Relaxed structures: Pt4CuSn

Films of Pt4CuSn with (100) faces were cut to different thicknesses. Each has the bulk's composition, and bare surfaces. Indices refer to the conventional cell of the ordered crystal (C2/m). The in-plane lattice was held at the bulk's, and all atoms relaxed.

Pt4CuSn (C2/m), relaxed in PBEsol:
{"group": "C2/m", "cell": {"a": 4.514, "b": 9.357, "c": 4.482, "beta": 103.64}, "sites": [["Cu", "2a", 0, 0, 0], ["Pt", "4g", 0, 0.3372, 0], ["Pt", "4h", 0, 0.1574, 0.5], ["Sn", "2d", 0, 0.5, 0.5]]}

Pt4CuSn (C2/m), relaxed in r2SCAN+D3(BJ):
{"group": "C2/m", "cell": {"a": 4.493, "b": 9.429, "c": 4.459, "beta": 103.06}, "sites": [["Cu", "2a", 0, 0, 0], ["Pt", "4g", 0, 0.3383, 0], ["Pt", "4h", 0, 0.1569, 0.5], ["Sn", "2d", 0, 0.5, 0.5]]}

The (100) surface of Pt4CuSn (C2/m), 4.4 Å film, relaxed in r2SCAN:
12
Lattice="4.4669 0 0 0 9.5306 0 0 0 15.1933" pbc="T T F"
Sn 3.029 0 6.105
Cu 0.796 4.765 6.461
Pt 0.796 1.495 6.615
Pt 0.796 8.035 6.615
Pt 3.029 3.388 6.728
Pt 3.029 6.143 6.728
Pt 3.029 1.378 8.466
Pt 3.029 8.153 8.466
Pt 0.796 3.27 8.579
Pt 0.796 6.261 8.579
Cu 0.796 0 8.733
Sn 3.029 4.765 9.088

The (100) surface of Pt4CuSn (C2/m), 4.4 Å film, relaxed in PBEsol:
12
Lattice="4.4815 0 0 0 9.3568 0 0 0 15.1933" pbc="T T F"
Sn 3.039 0 6.086
Cu 0.798 4.678 6.453
Pt 0.798 1.473 6.614
Pt 0.798 7.884 6.614
Pt 3.039 3.322 6.723
Pt 3.039 6.035 6.723
Pt 3.039 1.356 8.471
Pt 3.039 8.001 8.471
Pt 0.798 3.206 8.579
Pt 0.798 6.151 8.579
Cu 0.798 0 8.74
Sn 3.039 4.678 9.107

The (100) surface of Pt4CuSn (C2/m), 4.4 Å film, relaxed in r2SCAN+D3(BJ):
12
Lattice="4.4591 0 0 0 9.4274 0 0 0 15.1933" pbc="T T F"
Sn 3.024 0 6.094
Cu 0.794 4.714 6.457
Pt 0.794 1.486 6.599
Pt 0.794 7.941 6.599
Pt 3.024 3.349 6.717
Pt 3.024 6.078 6.717
Pt 3.024 1.364 8.476
Pt 3.024 8.063 8.476
Pt 0.794 3.228 8.594
Pt 0.794 6.2 8.594
Cu 0.794 0 8.736
Sn 3.024 4.714 9.099

The (100) surface of Pt4CuSn (C2/m), 6.6 Å film, relaxed in r2SCAN:
18
Lattice="4.4669 0 0 0 9.5306 0 0 0 17.3865" pbc="T T F"
Sn 2.964 0 6.318
Cu 0.765 4.765 6.511
Pt 0.733 1.53 6.607
Pt 2.982 3.298 6.579
Pt 2.982 6.233 6.579
Pt 0.733 8.001 6.607
Cu 1.061 0 8.693
Pt 3.295 1.428 8.693
Pt 1.061 3.219 8.693
Sn 3.295 4.765 8.693
Pt 1.061 6.311 8.693
Pt 3.295 8.103 8.693
Pt 1.39 1.53 10.78
Pt 3.607 3.298 10.808
Pt 3.607 6.233 10.808
Pt 1.39 8.001 10.78
Cu 1.357 4.765 10.875
Sn 3.625 0 11.068

The (100) surface of Pt4CuSn (C2/m), 6.6 Å film, relaxed in PBEsol:
18
Lattice="4.4815 0 0 0 9.3568 0 0 0 17.3865" pbc="T T F"
Sn 2.905 0 6.313
Cu 0.696 4.678 6.513
Pt 0.667 1.516 6.602
Pt 2.917 3.236 6.564
Pt 2.917 6.12 6.564
Pt 0.667 7.841 6.602
Cu 1.065 0 8.693
Pt 3.305 1.412 8.693
Pt 1.065 3.15 8.693
Sn 3.305 4.678 8.693
Pt 1.065 6.207 8.693
Pt 3.305 7.945 8.693
Pt 1.462 1.516 10.785
Pt 3.693 3.236 10.823
Pt 3.693 6.12 10.823
Pt 1.462 7.841 10.785
Cu 1.433 4.678 10.873
Sn 3.706 0 11.074

The (100) surface of Pt4CuSn (C2/m), 6.6 Å film, relaxed in r2SCAN+D3(BJ):
18
Lattice="4.4591 0 0 0 9.4274 0 0 0 17.3865" pbc="T T F"
Sn 2.938 0 6.312
Cu 0.74 4.714 6.499
Pt 0.711 1.52 6.595
Pt 2.954 3.268 6.559
Pt 2.954 6.159 6.559
Pt 0.711 7.907 6.595
Cu 1.059 0 8.693
Pt 3.289 1.418 8.693
Pt 1.059 3.184 8.693
Sn 3.289 4.714 8.693
Pt 1.059 6.243 8.693
Pt 3.289 8.009 8.693
Pt 1.407 1.52 10.792
Pt 3.624 3.268 10.827
Pt 3.624 6.159 10.827
Pt 1.407 7.907 10.792
Cu 1.379 4.714 10.888
Sn 3.639 0 11.075

The (100) surface of Pt4CuSn (C2/m), 8.8 Å film, relaxed in r2SCAN:
24
Lattice="4.4669 0 0 0 9.5306 0 0 0 19.5798" pbc="T T F"
Sn 2.945 0 6.255
Cu 0.735 4.765 6.534
Pt 0.716 1.531 6.592
Pt 2.951 3.323 6.6
Pt 2.951 6.208 6.6
Pt 0.716 7.999 6.592
Pt 3.245 1.457 8.611
Pt 3.245 8.074 8.611
Cu 1.052 0 8.702
Pt 1.028 3.218 8.711
Pt 1.028 6.313 8.711
Sn 3.281 4.765 8.771
Sn 3.839 0 10.809
Pt 1.624 1.547 10.868
Cu 1.601 4.765 10.877
Pt 1.624 7.983 10.868
Pt 3.875 3.308 10.969
Pt 3.875 6.222 10.969
Cu 1.917 0 13.046
Pt 4.169 1.442 12.98
Pt 1.937 3.234 12.988
Pt 1.937 6.297 12.988
Pt 4.169 8.088 12.98
Sn 4.174 4.765 13.325

The (100) surface of Pt4CuSn (C2/m), 8.8 Å film, relaxed in PBEsol:
24
Lattice="4.4815 0 0 0 9.3568 0 0 0 19.5798" pbc="T T F"
Sn 2.881 0 6.261
Cu 0.664 4.678 6.534
Pt 0.647 1.52 6.593
Pt 2.885 3.252 6.587
Pt 2.885 6.104 6.587
Pt 0.647 7.837 6.593
Pt 3.249 1.444 8.624
Pt 3.249 7.913 8.624
Cu 1.044 0 8.697
Pt 1.026 3.157 8.717
Pt 1.026 6.2 8.717
Sn 3.283 4.678 8.762
Sn 3.86 0 10.818
Pt 1.635 1.522 10.863
Cu 1.617 4.678 10.882
Pt 1.635 7.835 10.863
Pt 3.894 3.235 10.955
Pt 3.894 6.122 10.955
Cu 1.998 0 13.045
Pt 4.258 1.426 12.993
Pt 2.015 3.158 12.987
Pt 2.015 6.199 12.987
Pt 4.258 7.931 12.993
Sn 4.262 4.678 13.319

The (100) surface of Pt4CuSn (C2/m), 8.8 Å film, relaxed in r2SCAN+D3(BJ):
24
Lattice="4.4591 0 0 0 9.4274 0 0 0 19.5798" pbc="T T F"
Sn 2.915 0 6.254
Cu 0.708 4.714 6.525
Pt 0.689 1.522 6.581
Pt 2.92 3.283 6.584
Pt 2.92 6.145 6.584
Pt 0.689 7.906 6.581
Pt 3.239 1.445 8.618
Pt 3.239 7.982 8.618
Cu 1.046 0 8.698
Pt 1.025 3.185 8.714
Pt 1.025 6.242 8.714
Sn 3.271 4.714 8.761
Sn 3.836 0 10.818
Pt 1.623 1.528 10.866
Cu 1.602 4.714 10.881
Pt 1.623 7.899 10.866
Pt 3.868 3.269 10.962
Pt 3.868 6.159 10.962
Pt 4.187 1.431 12.996
Pt 1.959 3.192 12.998
Pt 1.959 6.235 12.998
Pt 4.187 7.996 12.996
Cu 1.94 0 13.055
Sn 4.193 4.714 13.326
